Relaxed structures: In6PAs5

In In6PAs5, a fraction x of the As atoms was replaced by Sb. Every composition used one cell of 12 atoms with 5 of these sites, and the atoms and the lattice relaxed.

In6PAs5 (C222), relaxed in r2SCAN+D3(BJ):
{"group": "C222", "cell": {"a": 6.046, "b": 18.132, "c": 6.046}, "sites": [["As", "2d", 0, 0, 0.5], ["As", "4g", 0, 0.1663, 0], ["As", "4h", 0, 0.3348, 0.5], ["In", "4k", 0.25, 0.25, 0.7472], ["In", "8l", 0.2458, 0.4185, 0.2446], ["P", "2b", 0, 0.5, 0]]}

In6PAs5 (C222), relaxed in PBE0:
{"group": "C222", "cell": {"a": 6.067, "b": 18.2, "c": 6.067}, "sites": [["As", "2d", 0, 0, 0.5], ["As", "4g", 0, 0.1663, 0], ["As", "4h", 0, 0.3348, 0.5], ["In", "4k", 0.25, 0.25, 0.7473], ["In", "8l", 0.2457, 0.4185, 0.2446], ["P", "2b", 0, 0.5, 0]]}

In6PSb2As3 (C2), relaxed in PBEsol:
{"group": "C2", "cell": {"a": 6.199, "b": 18.55, "c": 6.199, "beta": 90.01}, "sites": [["As", "2a", 0, 0.1649, 0], ["As", "2b", 0, 0.0027, 0.5], ["As", "2b", 0, 0.3362, 0.5], ["In", "4c", 0.2303, 0.2499, 0.7469], ["In", "4c", 0.2386, 0.4223, 0.2602], ["In", "4c", 0.2476, 0.0777, 0.2279], ["P", "2a", 0, 0.4975, 0], ["Sb", "2a", 0, 0.836, 0], ["Sb", "2b", 0, 0.6626, 0.5]]}

In6PSb3As2 (C2), relaxed in PBEsol:
{"group": "C2", "cell": {"a": 6.275, "b": 18.719, "c": 6.275, "beta": 90.01}, "sites": [["As", "2a", 0, 0.1683, 0], ["As", "2b", 0, 0.3352, 0.5], ["In", "4c", 0.2287, 0.4188, 0.2496], ["In", "4c", 0.2319, 0.2498, 0.7406], ["In", "4c", 0.2451, 0.5814, 0.7844], ["P", "2a", 0, 0.4978, 0], ["Sb", "2a", 0, 0.8334, 0], ["Sb", "2b", 0, 0.0029, 0.5], ["Sb", "2b", 0, 0.6624, 0.5]]}

In6PSb3As2 (C2), relaxed in r2SCAN+D3(BJ):
{"group": "C2", "cell": {"a": 6.271, "b": 18.731, "c": 6.27, "beta": 90.01}, "sites": [["As", "2a", 0, 0.1683, 0], ["As", "2b", 0, 0.3351, 0.5], ["In", "4c", 0.2286, 0.4187, 0.2499], ["In", "4c", 0.2318, 0.2499, 0.7409], ["In", "4c", 0.2452, 0.5814, 0.7841], ["P", "2a", 0, 0.4979, 0], ["Sb", "2a", 0, 0.8334, 0], ["Sb", "2b", 0, 0.0028, 0.5], ["Sb", "2b", 0, 0.6626, 0.5]]}

In6PSb3As2 (C2), relaxed in PBE0:
{"group": "C2", "cell": {"a": 6.289, "b": 18.793, "c": 6.288, "beta": 90.01}, "sites": [["As", "2a", 0, 0.168, 0], ["As", "2b", 0, 0.335, 0.5], ["In", "4c", 0.2287, 0.4187, 0.2494], ["In", "4c", 0.232, 0.2499, 0.7415], ["In", "4c", 0.2451, 0.5814, 0.7827], ["P", "2a", 0, 0.4981, 0], ["Sb", "2a", 0, 0.8335, 0], ["Sb", "2b", 0, 0.0025, 0.5], ["Sb", "2b", 0, 0.6629, 0.5]]}

In6PSb4As (C2), relaxed in PBEsol:
{"group": "C2", "cell": {"a": 6.343, "b": 18.95, "c": 6.343, "beta": 90.02}, "sites": [["As", "2b", 0, 0.3388, 0.5], ["In", "4c", 0.2306, 0.4186, 0.2437], ["In", "4c", 0.2352, 0.5776, 0.7748], ["In", "4c", 0.2396, 0.2538, 0.7277], ["P", "2a", 0, 0.4963, 0], ["Sb", "2a", 0, 0.1687, 0], ["Sb", "2a", 0, 0.8333, 0], ["Sb", "2b", 0, 0.0002, 0.5], ["Sb", "2b", 0, 0.6626, 0.5]]}

In6PSb5 (C222), relaxed in PBEsol:
{"group": "C222", "cell": {"a": 6.409, "b": 19.204, "c": 6.416}, "sites": [["In", "4k", 0.25, 0.25, 0.7401], ["In", "8l", 0.2367, 0.4224, 0.2322], ["P", "2b", 0, 0.5, 0], ["Sb", "2d", 0, 0, 0.5], ["Sb", "4g", 0, 0.1658, 0], ["Sb", "4h", 0, 0.3383, 0.5]]}

In6PSb5 (C222), relaxed in PBE0:
{"group": "C222", "cell": {"a": 6.429, "b": 19.27, "c": 6.431}, "sites": [["In", "4k", 0.25, 0.25, 0.7412], ["In", "8l", 0.2366, 0.4223, 0.233], ["P", "2b", 0, 0.5, 0], ["Sb", "2d", 0, 0, 0.5], ["Sb", "4g", 0, 0.1656, 0], ["Sb", "4h", 0, 0.3379, 0.5]]}
